Crystal record: Mg2Pd3Ga (P-3m1)

Mg2Pd3Ga was derived from Mg2Pd3Sn (P-3m1) by replacing Sn by Ga.

How was it computed?
We optimised the atoms and lattice with plane-wave r2SCAN in our DFT code, keeping the symmetry. For comparison we relaxed it with PBEsol (our DFT code).

Computing times, on virtual CPUs of a shared AMD EPYC server
Method | k-points | One run
r2SCAN (our DFT code) | 9×9×6 | 30 s on 1 CPU
PBEsol (our DFT code) | 9×9×6 | 23 s on 1 CPU
r2SCAN+D3(BJ)-ATM (our DFT code) | 9×9×6 | 26 s on 1 CPU
OFR2 (VASP) | 9×9×6 | not given
HSE06 (our DFT code) | 7×7×5 | 53 s on 2 CPUs
One run is the wall time to compute the 6-atom cell from scratch, at fixed geometry with those k-points, plus any analysis of its bands, orbitals and charges, which differs between methods.

The plasma energy is the unscreened one, from the bands' slopes on the Fermi surface, which was sampled on a fine grid of its own, and not on the k-mesh. It is not the plasmon's energy, which is shifted by transitions between bands. Among metals that have been measured, Drude fits to optical data mostly come within 10% of such values for simple and noble metals. They are up to about 40% lower for transition metals and their compounds, and lower still for strongly correlated ones. The mean over directions is a root mean square. The product ρλ of resistivity and mean free path follows from the Fermi surface alone, which was sampled on a fine grid of its own, and not on the k-mesh. It assumes one mean free path λ for all electrons, and gives neither ρ nor λ by itself. The smaller it is, the less resistivity a thin film's or wire's surfaces add. As a guide to real films it is rough: among metals that have been measured, fits to resistivity against thickness match it for some, and are larger for most, at times tenfold. The mean over directions is a harmonic one.

Where are the atoms?
The crystal is trigonal, P-3m1 (No. 164), with a = 4.419 Å, c = 5.369 Å. Its sites are Mg 2d (1/3, 2/3, 0.166); Pd 1a (0, 0, 0), 2d (2/3, 1/3, 0.341); Ga 1b (0, 0, 1/2).

What is known of its stability?
At 0 K, PBEsol in the program VASP finds no imaginary vibration at the zone centre, though the machine-learned potential PET-OMAD-S finds almost no stiffness against one strain.

What does the calculation predict?
Property | Method and value
Formation energy (eV/atom) | r2SCAN gives −0.720, PBEsol gives −0.712
Volume per atom (Å³) | r2SCAN gives 15.13, PBEsol gives 14.95
Drude plasma energy (mean over directions), in eV | r2SCAN gives 7.21, PBEsol gives 7.09
Resistivity times mean free path, ρλ (mean over directions), in 10⁻¹⁶ Ω m² | r2SCAN gives 8.85, PBEsol gives 8.68

It has no band gap in r2SCAN. It has none in HSE06 either.